Crystal record: SrCaRh4Sn4 (Cmmm)

This crystal was built from SrRh2Sn2 (I4/mmm) by replacing 50% of the Sr by Ca in an ordered pattern.

r2SCAN: meta-GGA DFT (our DFT code), gave the structure
HSE06: hybrid DFT (our DFT code), relaxed for itself
PBEsol: plane-wave DFT (our DFT code), relaxed for itself
PET-MAD-S 1.6: machine-learned potential, relaxed for itself

Computing times, on virtual CPUs of a shared Intel Xeon server
Method | k-points | One run
r2SCAN (our DFT code) | 5×6×6 | 2.3 min on 1 CPU
PBEsol (our DFT code) | 5×6×6 | 86 s on 1 CPU
r2SCAN+rVV10 (our DFT code) | 5×6×6 | 54 s on 2 CPUs
HSE06 (our DFT code) | 5×6×6 | 83 s on 8 CPUs
PET-MAD-S 1.6 | n/a | under 1 s on 1 CPU
PBEsol+DMFT (w2dynamics) | 6×6×6 | not given
One run is the wall time to compute the 10-atom cell from scratch, at fixed geometry with those k-points, plus any analysis of its bands, orbitals and charges, which differs between methods. DMFT's k-points and times are for primitive cells, which can have fewer atoms, and one run covers its bands and all the iterations of its loop.

HSE06 tends to make a metal's bands too wide and its moments too large, so a GGA is often nearer to measurement. The density of states is a broadened average over interpolated bands, and can be 20% or more from the value at the Fermi level itself.

data_SrCaRh4Sn4
_symmetry_space_group_name_H-M 'Cmmm'
_symmetry_Int_Tables_number 65
_cell_length_a 6.236
_cell_length_b 11.409
_cell_length_c 6.232
_cell_angle_alpha 90
_cell_angle_beta 90
_cell_angle_gamma 90
loop_
_atom_site_label
_atom_site_fract_x
_atom_site_fract_y
_atom_site_fract_z
Ca1 0 0 0
Sr1 0 0.5 0.5
Rh1 0.25 0.25 0.2478
Sn1 0 0.3708 0
Sn2 0 0.1314 0.5

At 0 K, r2SCAN finds no imaginary vibration at the zone centre.

Property | r2SCAN | HSE06 | PBEsol | PET-MAD-S 1.6
Formation energy (eV/atom) | −0.653 | −0.741 | −0.602 | −0.640
Volume per atom (Å³) | 22.17 | 22.02 | 21.66 | 22.31
Bulk modulus (GPa) | n/a | n/a | 91 | 77
Density of states within 0.4 eV of E_F (states/eV per atom) | 0.42 | 0.31 | 0.45 | n/a
Shear modulus (GPa) | n/a | n/a | 37 | 31
Debye temperature from elasticity (K) | n/a | n/a | 259 | 239

It has no band gap in r2SCAN. It has none in HSE06 either. Local-orbital rev-vdW-DF2 in the program CP2K disagrees on the formation energy, giving −0.335 eV/atom. Dynamical mean-field theory (PBEsol+DMFT in w2dynamics; U = 4.5 eV and J = 0.67 eV on Rh d) describes the paramagnet at 600 K. Such results depend on U and J. The paramagnet is a Fermi liquid. It has a mass enhancement of 1.1 and no large unscreened d moment.